Crystal record: ReCr8 (I4/mmm)

This crystal was derived from MoCr8 (I4/mmm) by replacing Mo by Re.

Method
VASP relaxed the cell in r2SCAN, with PBE PAW potentials (Cr, Re), a 450 eV cutoff, Gaussian smearing of 0.1 eV. That geometry also served for TPSS (VASP). A copy was also relaxed with PBEsol (Quantum ESPRESSO) and the machine-learned potential PET-OMat-S.

Computing times, on virtual CPUs of a shared Intel Xeon server
Method | k-points | One run
r2SCAN (VASP) | 11×11×11 | not given
r2SCAN (GPAW) | 11×11×11 | 12 min on 8 CPUs
PBEsol (Quantum ESPRESSO) | 11×11×11 | not given
TM (VASP) | 11×11×11 | not given
TPSS (VASP) | 11×11×11 | not given
PET-OMat-S | n/a | under 1 s on 1 CPU
One run is the wall time to compute the 9-atom cell from scratch, at fixed geometry with those k-points, plus any analysis of its bands, orbitals and charges, which differs between methods.

The properties listed below are for a state with no moment on Cr. The density of states is a broadened average over interpolated bands, and can be 20% or more from the value at the Fermi level itself.

Structure
The crystal is tetragonal (I4/mmm). Its primitive cell in fractional coordinates:
a, b, c = 2.857, 6.228, 6.228 Å; α, β, γ = 93.02°, 103.26°, 76.74°
Cr 0.6709 0 0.3417
Cr 0.3291 0 0.6583
Cr 0.3291 0.3417 0
Cr 0.6709 0.6583 0
Cr 0.6639 0.3361 0.6639
Cr 0.3361 0.6639 0.3361
Cr 0 0.6639 0.6639
Cr 0 0.3361 0.3361
Re 0 0 0

Properties
Property | Method and value
Formation energy (eV/atom) | r2SCAN gives 0.244, PBEsol gives 0.014, PET-OMat-S gives 0.010
Volume per atom (Å³) | r2SCAN gives 11.67, PBEsol gives 11.58, PET-OMat-S gives 12.03
Bulk modulus (GPa) | PET-OMat-S gives 221
Density of states at E_F (states/eV per atom) | r2SCAN gives 0.73, PBEsol gives 0.81, TPSS gives 0.80

It has no band gap in r2SCAN, and the states at the Fermi level are mainly Cr d.

Stability
At 0 K, PET-OMat-S finds no imaginary vibration in a supercell of 18 atoms. In r2SCAN it is unstable against its elements.